Relaxed structures: InAlSe3

In InAlSe3, a fraction x of the In atoms was replaced by Ga. Every composition used one cell of 10 atoms with 2 of these sites, and the atoms and the lattice relaxed.

InAlSe3 (Cmc21), relaxed in r2SCAN+D3(BJ) (VASP):
{"group": "Cmc2_1", "cell": {"a": 3.925, "b": 20.283, "c": 6.432}, "sites": [["Al", "4a", 0, 0.3831, 0.5646], ["In", "4a", 0, 0.165, 0.5013], ["Se", "4a", 0, 0.0635, 0.2059], ["Se", "4a", 0, 0.2787, 0.7469], ["Se", "4a", 0, 0.3976, 0.2011]]}

InGaAl2Se6 (Cm), relaxed in r2SCAN+D3(BJ) (VASP):
{"group": "Cm", "cell": {"a": 19.978, "b": 3.859, "c": 6.326, "beta": 91.03}, "sites": [["Al", "2a", 0.1182, 0.5, 0.4307], ["Al", "2a", 0.3808, 0, 0.9425], ["Ga", "2a", 0.3369, 0.5, 0.5064], ["In", "2a", 0.1683, 0, 0.9962], ["Se", "2a", 0.0627, 0, 0.2849], ["Se", "2a", 0.1016, 0.5, 0.7966], ["Se", "2a", 0.2259, 0.5, 0.2595], ["Se", "2a", 0.2788, 0, 0.7355], ["Se", "2a", 0.3926, 0, 0.316], ["Se", "2a", 0.4342, 0.5, 0.7922]]}

InGaAl2Se6 (Cm), relaxed in rev-vdW-DF2 (VASP):
{"group": "Cm", "cell": {"a": 19.966, "b": 3.893, "c": 6.378, "beta": 91.19}, "sites": [["Al", "2a", 0.1177, 0.5, 0.4303], ["Al", "2a", 0.3812, 0, 0.9444], ["Ga", "2a", 0.338, 0.5, 0.5069], ["In", "2a", 0.1672, 0, 0.9948], ["Se", "2a", 0.0609, 0, 0.2833], ["Se", "2a", 0.0988, 0.5, 0.7964], ["Se", "2a", 0.2262, 0.5, 0.2577], ["Se", "2a", 0.2784, 0, 0.7339], ["Se", "2a", 0.3956, 0, 0.3187], ["Se", "2a", 0.436, 0.5, 0.7939]]}

GaAlSe3 (Cmc21), relaxed in r2SCAN+D3(BJ) (VASP):
{"group": "Cmc2_1", "cell": {"a": 3.788, "b": 19.713, "c": 6.224}, "sites": [["Al", "4a", 0, 0.3789, 0.5628], ["Ga", "4a", 0, 0.166, 0.495], ["Se", "4a", 0, 0.065, 0.2147], ["Se", "4a", 0, 0.2741, 0.7607], ["Se", "4a", 0, 0.3926, 0.1866]]}

GaAlSe3 (Cmc21), relaxed in rev-vdW-DF2 (VASP):
{"group": "Cmc2_1", "cell": {"a": 3.826, "b": 19.678, "c": 6.279}, "sites": [["Al", "4a", 0, 0.3793, 0.9382], ["Ga", "4a", 0, 0.1653, 0.0039], ["Se", "4a", 0, 0.0634, 0.2853], ["Se", "4a", 0, 0.2735, 0.738], ["Se", "4a", 0, 0.3955, 0.3148]]}
